Relaxed structures: SnP

The crystal structure of SnP was changed from P-3m1 to I4mm, rocksalt or zinc blende. The composition was held, and the atoms and the lattice relaxed within each structure's symmetry.

SnP (P-3m1), relaxed in PBEsol (VASP):
{"group": "P-3m1", "cell": {"a": 4.106, "c": 6.78}, "sites": [["P", "2c", 0, 0, 0.1608], ["Sn", "2d", "1/3", "2/3", 0.6624]]}

SnP (P-3m1), relaxed in LDA (Quantum ESPRESSO):
{"group": "P-3m1", "cell": {"a": 4.076, "c": 6.705}, "sites": [["P", "2c", 0, 0, 0.1615], ["Sn", "2d", "1/3", "2/3", 0.6613]]}

SnP (F-43m), unstable to distortion according to a learned potential, relaxed in PBEsol (VASP):
{"group": "F-43m", "cell": {"a": 6.119}, "sites": [["P", "4d", 0.25, 0.25, 0.75], ["Sn", "4a", 0, 0, 0]]}

SnP (F-43m), unstable to distortion according to a learned potential, relaxed in LDA (Quantum ESPRESSO):
{"group": "F-43m", "cell": {"a": 6.064}, "sites": [["P", "4d", 0.25, 0.25, 0.75], ["Sn", "4a", 0, 0, 0]]}
